Trigonal HgCd3SeTe3 from first principles

This crystal was built from MgCd3SeTe3 (P3m1; itself made from CdTe by substitution) by replacing Mg by Hg.

The geometry is from r2SCAN (our DFT code, 500 eV cutoff) under symmetry constraints. Single-point runs followed with the hybrid HSE06 (VASP).

Computing times, on virtual CPUs of a shared AMD EPYC server
Method | k-points | One run
r2SCAN (our DFT code) | 6×6×2 | 73 s on 1 CPU
r2SCAN+rVV10 (VASP) | 6×6×2 | not given
TASK (GPAW) | 6×6×2 | not given
HSE06 (VASP) | 4×4×1 | not given
r2SCAN50+SOC (our DFT code) | 4×4×1 | 6.8 min on 6 CPUs
One run is the wall time to compute the 8-atom cell from scratch, at fixed geometry with those k-points, plus any analysis of its bands, orbitals and charges, which differs between methods.

Spin-orbit coupling is left out of the properties listed below, though the crystal holds Hg and Te. For the thermal conductivity, force constants were fitted to randomly displaced supercells, with k-meshes of their own, for the phonons' Boltzmann equation with three-phonon, four-phonon and isotope scattering. The crystal is perfect, ordered and at its 0 K volume, and conduction and scattering by electrons are left out. With r2SCAN or PBEsol, half of about 90 measured crystals came within a fifth and nine in ten within a factor of 2, not counting the softest and most anharmonic, for which no value is given. Heat that tunnels between modes is added, by Wigner's formula. Where a gap was too narrow for Born charges, long-range dipole forces are left out, which in tests changed a value by up to about 10%. A random alloy can conduct several times less than an ordered one, and tens of times less if its masses differ widely.

Method | Band gap (eV) | Formation energy (eV/atom) | Volume per atom (Å³) | Mean lattice thermal conductivity at 300 K (W/(m K))
r2SCAN | 0.33 | −0.504 | 33.69 | 1.63
HSE06 | 0.73 | n/a | n/a | n/a

In r2SCAN the valence edge is mainly Te p; the conduction edge is mainly Cd s and Hg s. r2SCAN50 typically makes a semiconductor's gap 2.2 eV too wide. The hybrid r2SCAN50+SOC in our DFT code disagrees on the band gap, giving 2.55 eV. The machine-learned potential PET-OMAD-S+D3(BJ) disagrees on the formation energy, giving −0.250 eV/atom.

At 0 K, r2SCAN finds no imaginary vibration at the zone centre, though the machine-learned potential PET-OMAD-S+D3(BJ) finds a vibration that is very soft or unstable.

The crystal is trigonal (P3m1). Its primitive cell in extended XYZ format, in Å:
8
Lattice="4.566 0 0 -2.283 3.9543 0 0 0 14.9256" pbc="T T T"
Hg 0 0 11.149
Se 0 0 6.56
Cd 2.283 1.318 0.057
Cd 0 0 3.899
Cd 2.283 1.318 7.284
Te 2.283 1.318 2.897
Te 2.283 1.318 10.135
Te 0 0 13.989